Trigonal Al5N4As from first principles

This crystal was built from In5P4As (R-3m; itself made from InP by substitution) by replacing In by Al, then replacing P by N.

Structure relaxed by r2SCAN in our DFT code. Relaxed separately: the hybrid HSE06 (our DFT code), PBEsol (our DFT code) and the machine-learned potential PET-OMAD-S.

Computing times, on virtual CPUs of a shared AMD EPYC server
Method | k-points | One run
r2SCAN (our DFT code) | 12×12×12 | 96 s on 1 CPU
PBEsol (our DFT code) | 12×12×12 | 46 s on 1 CPU
HSE06 (our DFT code) | 11×11×11 | 39 s on 12 CPUs
PET-OMAD-S | n/a | under 1 s on 1 CPU
One run is the wall time to compute the 10-atom cell from scratch, at fixed geometry with those k-points, plus any analysis of its bands, orbitals and charges, which differs between methods.

An atom moved by 0.9 Å as the cell relaxed, so its bonds may not be those that it was built with. A machine-learned potential finds that this structure, once disturbed, distorts and gains at least 55 meV per atom. r2SCAN: This metal's shear constants change too much with the k-mesh or smearing to give. HSE06 tends to make a metal's bands too wide and its moments too large, so a GGA is often nearer to measurement. The density of states is a broadened average over interpolated bands, and can be 20% or more from the value at the Fermi level itself.

Formation energy (eV/atom): r2SCAN gives −0.937, HSE06 gives −0.869, PBEsol gives −0.913, PET-OMAD-S gives −0.955
Volume per atom (Å³): r2SCAN gives 10.25, HSE06 gives 10.22, PBEsol gives 10.25, PET-OMAD-S gives 9.99
Bulk modulus (GPa): r2SCAN gives 170, PBEsol gives 164
Density of states at E_F (states/eV per atom): r2SCAN gives 0.10, HSE06 gives 0.09, PBEsol gives 0.10
Highest phonon at Γ (cm⁻¹): HSE06 gives 841, PBEsol gives 802, PET-OMAD-S gives 798

It has no band gap in r2SCAN, and the states at the Fermi level are mainly Al p and Al s. It has none in HSE06 either. Local-orbital LDA in the program SIESTA disagrees on the formation energy, giving −1.300 eV/atom.

At 0 K, PBEsol finds it unstable, with imaginary vibration at the zone centre (down to 106i cm⁻¹).

Trigonal, R-3m (No. 166, hexagonal axes), with a = 2.867 Å, c = 43.192 Å
N 6c (0, 0, 0.1936), 6c (0, 0, 0.4193)
As 3a (0, 0, 0)
Al 6c (0, 0, 0.1127), 3b (0, 0, 1/2), 6c (0, 0, 0.2753)